Relaxed structures from a DFT study of P on Si's site in SiC (F-43m)

They can include metastable forms, forms that only their symmetry keeps from distorting, and reference structures, such as a clean host or a free molecule. Many lattices were held, and may come from another functional.

A supercell with the defect (32 C, 1 P and 31 Si atoms, charge +1), relaxed in r2SCAN:
64
Lattice="0 8.7081 0 -8.7081 0 0 0 0 8.7081" pbc="T T T"
Si -4.353 0.001 -0.001
Si -2.18 2.181 0.017
Si -6.527 6.529 0.017
C -7.658 1.051 1.052
C -3.268 1.088 1.089
C -5.451 3.258 1.089
C -1.089 3.266 1.089
C -7.621 5.44 1.089
C -3.259 5.449 1.089
C -5.442 7.619 1.089
C -1.052 7.656 1.052
Si -2.18 0.018 2.18
Si -4.355 2.179 2.177
Si -0.017 2.181 2.18
Si -6.529 4.353 2.177
Si -2.177 4.357 2.177
Si -8.69 6.529 2.18
Si -4.352 6.531 2.177
Si -6.527 8.692 2.18
C -5.451 1.088 3.259
C -1.089 1.088 3.268
C -7.62 3.257 3.259
C -3.266 3.265 3.266
C -5.444 5.442 3.266
C -1.089 5.449 3.259
C -7.621 7.619 3.268
C -3.259 7.619 3.259
Si -8.707 0.001 4.353
Si -4.353 0.001 4.353
Si -6.529 2.179 4.352
Si -2.177 2.179 4.355
Si -8.707 4.355 4.353
Si -4.353 4.355 4.353
Si -6.529 6.531 4.355
Si -2.177 6.531 4.352
C -7.621 1.088 5.442
C -5.444 3.265 5.444
C -3.266 5.442 5.444
C -1.089 7.619 5.442
C -3.259 1.088 5.451
C -1.089 3.258 5.451
C -7.62 5.449 5.451
C -5.451 7.619 5.451
Si -6.527 0.018 6.527
Si -8.69 2.181 6.527
Si -4.352 2.179 6.529
Si -6.529 4.357 6.529
Si -2.177 4.353 6.529
Si -4.355 6.531 6.529
Si -0.017 6.529 6.527
Si -2.18 8.692 6.527
C -5.442 1.088 7.621
C -7.621 3.266 7.621
C -3.259 3.257 7.62
C -5.451 5.449 7.62
C -1.089 5.44 7.621
C -3.268 7.619 7.621
C -1.052 1.051 7.658
C -7.658 7.656 7.658
P 0.001 0.001 8.707
Si -6.527 2.181 8.69
Si -8.707 4.355 8.707
Si -4.353 4.355 8.707
Si -2.18 6.529 8.69

A supercell with the defect (108 C, 1 P and 107 Si atoms, charge +1), relaxed in r2SCAN:
216
Lattice="0 13.0622 0 -13.0622 0 0 0 0 13.0622" pbc="T T T"
Si -8.702 0 0
Si -4.36 0 0
P 0 0 0
Si -6.531 2.178 0
Si -2.181 2.181 0.018
Si -4.352 4.352 0.002
Si 0 4.36 0
Si -10.885 6.531 0
Si -6.531 6.531 0
Si -2.177 6.531 0
Si -8.71 8.71 0.002
Si 0 8.702 0
Si -10.881 10.882 0.018
Si -6.531 10.885 0
C -12.012 1.05 1.05
C -7.62 1.088 1.088
C -3.267 1.088 1.089
C -9.807 3.255 1.088
C -5.442 3.265 1.088
C -1.089 3.267 1.089
C -11.974 5.442 1.088
C -7.622 5.44 1.088
C -3.265 5.442 1.088
C -9.797 7.62 1.088
C -5.44 7.622 1.088
C -1.088 7.62 1.088
C -11.974 9.795 1.089
C -7.62 9.797 1.088
C -3.255 9.807 1.088
C -9.795 11.974 1.089
C -5.443 11.974 1.088
C -1.05 12.012 1.05
Si -6.531 0 2.177
Si -2.181 0.018 2.181
Si -8.708 2.176 2.175
Si -4.359 2.181 2.18
Si -0.018 2.181 2.181
Si -10.887 4.354 2.175
Si -6.532 4.354 2.177
Si -2.18 4.359 2.18
Si -8.708 6.53 2.177
Si -4.354 6.532 2.177
Si 0 6.531 2.177
Si -10.882 8.704 2.18
Si -6.53 8.708 2.177
Si -2.175 8.708 2.175
Si -13.044 10.881 2.181
Si -8.703 10.882 2.18
Si -4.354 10.887 2.175
Si -10.881 13.044 2.181
C -9.807 1.088 3.255
C -5.442 1.088 3.265
C -1.089 1.088 3.267
C -11.974 3.255 3.255
C -7.622 3.264 3.264
C -3.266 3.265 3.266
C -9.799 5.44 3.264
C -5.443 5.442 3.265
C -1.088 5.442 3.265
C -11.974 7.62 3.265
C -7.62 7.619 3.265
C -3.264 7.622 3.264
C -9.797 9.797 3.266
C -5.441 9.798 3.264
C -1.088 9.807 3.255
C -11.974 11.974 3.267
C -7.62 11.974 3.265
C -3.255 11.974 3.255
Si -4.352 0.002 4.352
Si 0 0 4.36
Si -10.887 2.175 4.354
Si -6.532 2.177 4.354
Si -2.18 2.181 4.359
Si -8.708 4.354 4.354
Si -4.355 4.355 4.355
Si -0.002 4.352 4.352
Si -10.885 6.53 4.354
Si -6.531 6.531 4.354
Si -2.177 6.532 4.354
Si -13.06 8.71 4.352
Si -8.707 8.707 4.355
Si -4.354 8.708 4.354
Si -10.882 10.882 4.359
Si -6.53 10.885 4.354
Si -2.175 10.887 4.354
Si -8.71 13.06 4.352
C -11.974 1.088 5.443
C -7.622 1.088 5.44
C -3.265 1.088 5.442
C -9.799 3.264 5.44
C -5.443 3.265 5.443
C -1.088 3.265 5.442
C -11.974 5.44 5.44
C -7.62 5.442 5.442
C -3.265 5.442 5.443
C -9.798 7.619 5.443
C -5.442 7.62 5.442
C -1.088 7.622 5.44
C -11.974 9.797 5.442
C -7.62 9.797 5.443
C -3.264 9.798 5.441
C -9.797 11.974 5.442
C -5.44 11.974 5.44
C -1.088 11.974 5.443
Si -10.885 0 6.531
Si -6.531 0 6.531
Si -2.177 0 6.531
Si -8.708 2.177 6.53
Si -4.354 2.177 6.532
Si 0 2.178 6.531
Si -10.885 4.354 6.53
Si -6.531 4.354 6.531
Si -2.177 4.354 6.532
Si -8.708 6.531 6.531
Si -4.354 6.531 6.531
Si 0 6.531 6.531
Si -10.885 8.708 6.532
Si -6.531 8.708 6.531
Si -2.177 8.708 6.53
Si -8.708 10.885 6.532
Si -4.354 10.885 6.53
Si 0 10.885 6.531
C -9.797 1.088 7.62
C -5.44 1.088 7.622
C -1.088 1.088 7.62
C -11.974 3.265 7.62
C -7.62 3.265 7.62
C -3.264 3.264 7.622
C -9.797 5.443 7.62
C -5.442 5.442 7.62
C -1.088 5.44 7.622
C -11.974 7.622 7.622
C -7.62 7.62 7.62
C -3.265 7.619 7.62
C -9.799 9.798 7.622
C -5.443 9.797 7.62
C -1.088 9.797 7.62
C -11.974 11.974 7.62
C -7.622 11.974 7.622
C -3.265 11.974 7.62
Si -8.71 0.002 8.71
Si 0 0 8.702
Si -10.881 2.181 8.703
Si -6.53 2.177 8.708
Si -2.175 2.176 8.708
Si -13.06 4.352 8.71
Si -8.707 4.356 8.707
Si -4.354 4.354 8.708
Si -10.885 6.532 8.708
Si -6.531 6.531 8.708
Si -2.177 6.53 8.708
Si -8.708 8.709 8.708
Si -4.355 8.707 8.707
Si -0.002 8.71 8.71
Si -10.887 10.887 8.708
Si -6.532 10.885 8.708
Si -2.18 10.882 8.703
Si -4.352 13.06 8.71
C -11.974 1.089 9.795
C -7.62 1.088 9.797
C -3.255 1.088 9.807
C -9.797 3.266 9.797
C -5.44 3.264 9.799
C -1.088 3.255 9.807
C -11.974 5.442 9.797
C -7.62 5.443 9.797
C -3.264 5.44 9.799
C -9.799 7.622 9.799
C -5.443 7.619 9.798
C -1.088 7.62 9.797
C -11.974 9.807 9.807
C -7.622 9.798 9.799
C -3.266 9.797 9.797
C -9.807 11.974 9.807
C -5.442 11.974 9.797
C -1.089 11.974 9.795
Si -10.881 0.018 10.881
Si -6.531 0 10.885
Si -13.044 2.181 10.881
Si -8.703 2.181 10.881
Si -4.354 2.175 10.887
Si -10.881 4.359 10.881
Si -6.53 4.354 10.885
Si -2.175 4.354 10.887
Si -8.708 6.532 10.885
Si -4.354 6.53 10.885
Si 0 6.531 10.885
Si -10.887 8.708 10.887
Si -6.532 8.708 10.885
Si -2.18 8.704 10.882
Si -8.708 10.887 10.887
Si -4.359 10.882 10.882
Si -0.018 10.882 10.881
Si -2.181 13.044 10.881
C -9.795 1.089 11.974
C -5.443 1.088 11.974
C -1.05 1.05 12.012
C -11.974 3.267 11.974
C -7.62 3.265 11.974
C -3.255 3.255 11.974
C -9.797 5.442 11.974
C -5.44 5.44 11.974
C -1.088 5.442 11.974
C -11.974 7.62 11.974
C -7.622 7.622 11.974
C -3.265 7.62 11.974
C -9.807 9.807 11.974
C -5.442 9.797 11.974
C -1.089 9.795 11.974
C -12.012 12.012 12.012
C -7.62 11.974 11.974
C -3.267 11.974 11.974
Si -10.881 2.181 13.044
Si -2.181 10.881 13.044
Si -8.71 4.352 13.06
Si -4.352 8.71 13.06

A supercell with the defect (32 C, 1 P and 31 Si atoms, charge +1), relaxed in HSE06 with r2SCAN's correction to the forces for the k-mesh:
64
Lattice="0 8.6873 0 -8.6873 0 0 0 0 8.6873" pbc="T T T"
Si -2.174 2.176 0.016
Si -4.343 4.345 -0.001
Si -6.512 6.514 0.016
C -7.641 1.046 1.048
C -1.048 7.639 1.048
C -3.26 1.085 1.087
C -5.438 3.25 1.087
C -1.087 3.258 1.087
C -7.603 5.427 1.087
C -3.251 5.436 1.087
C -5.429 7.601 1.087
Si -2.174 0.018 2.174
Si -4.344 2.174 2.172
Si -0.016 2.176 2.174
Si -6.513 4.343 2.172
Si -2.172 4.346 2.172
Si -8.669 6.514 2.174
Si -4.341 6.515 2.172
Si -6.512 8.671 2.174
C -5.438 1.085 3.251
C -1.087 1.085 3.26
C -7.602 3.25 3.251
C -3.259 3.257 3.259
C -5.431 5.429 3.259
C -1.087 5.436 3.251
C -7.603 7.601 3.26
C -3.251 7.6 3.251
Si -8.686 0.001 4.343
Si -4.343 0.001 4.343
Si -6.513 2.174 4.341
Si -2.172 2.174 4.344
Si -4.343 4.345 4.343
Si 0.001 4.345 4.343
Si -6.513 6.515 4.344
Si -2.172 6.515 4.341
C -7.603 1.085 5.429
C -3.251 1.085 5.438
C -1.087 3.25 5.438
C -5.431 3.257 5.431
C -7.602 5.436 5.438
C -3.259 5.429 5.431
C -5.438 7.601 5.438
C -1.087 7.601 5.429
Si -6.512 0.018 6.512
Si -8.67 2.176 6.512
Si -4.341 2.174 6.513
Si -6.513 4.346 6.513
Si -2.172 4.343 6.513
Si -4.344 6.515 6.513
Si -0.016 6.514 6.512
Si -2.174 8.671 6.512
C -1.048 1.046 7.641
C -5.429 1.085 7.603
C -3.251 3.25 7.602
C -7.603 3.258 7.603
C -5.438 5.436 7.602
C -1.087 5.427 7.603
C -7.641 7.639 7.641
C -3.26 7.601 7.603
Si -4.343 0.001 8.686
P 0.001 0.001 8.686
Si -6.512 2.176 8.67
Si -8.686 4.345 8.686
Si -2.174 6.514 8.669

A supercell with the defect (32 C, 1 P and 31 Si atoms, charge +1), relaxed in PBEsol with r2SCAN's correction to the forces for the k-mesh:
64
Lattice="0 8.7165 0 -8.7165 0 0 0 0 8.7165" pbc="T T T"
P 0.001 0.001 -0.001
Si -2.181 2.183 0.016
Si -6.534 6.536 0.016
C -7.666 1.05 1.052
C -3.271 1.088 1.09
C -5.456 3.261 1.091
C -1.09 3.27 1.09
C -7.628 5.445 1.09
C -3.263 5.454 1.091
C -5.447 7.626 1.09
C -1.052 7.664 1.052
Si -2.181 0.018 2.181
Si -4.359 2.181 2.179
Si -0.016 2.183 2.181
Si -6.535 4.358 2.179
Si -2.18 4.36 2.18
Si -8.699 6.535 2.181
Si -4.356 6.537 2.18
Si -6.534 8.701 2.181
C -5.456 1.089 3.262
C -1.09 1.088 3.271
C -7.628 3.261 3.262
C -3.269 3.268 3.269
C -5.449 5.447 3.269
C -1.091 5.454 3.263
C -7.628 7.626 3.271
C -3.263 7.626 3.263
Si -8.716 0.001 4.357
Si -4.357 0.001 4.357
Si -6.535 2.181 4.356
Si -2.179 2.181 4.359
Si -8.715 4.359 4.357
Si -4.357 4.359 4.357
Si -6.535 6.537 4.359
Si -2.18 6.537 4.356
C -7.628 1.088 5.447
C -5.449 3.268 5.449
C -3.269 5.447 5.449
C -1.09 7.626 5.447
C -3.262 1.089 5.456
C -1.091 3.261 5.456
C -7.628 5.454 5.456
C -5.456 7.626 5.456
Si -6.534 0.018 6.534
Si -8.699 2.183 6.534
Si -4.356 2.181 6.535
Si -6.535 4.36 6.535
Si -2.179 4.358 6.535
Si -4.359 6.537 6.535
Si -0.016 6.536 6.534
Si -2.181 8.701 6.534
C -5.447 1.088 7.628
C -7.628 3.27 7.628
C -3.262 3.261 7.628
C -1.09 5.445 7.628
C -5.456 5.454 7.628
C -3.271 7.626 7.628
C -1.052 1.05 7.666
C -7.666 7.664 7.666
Si -4.357 0.001 8.716
Si -6.534 2.183 8.699
Si -8.716 4.359 8.716
Si -4.357 4.359 8.715
Si -2.181 6.536 8.699
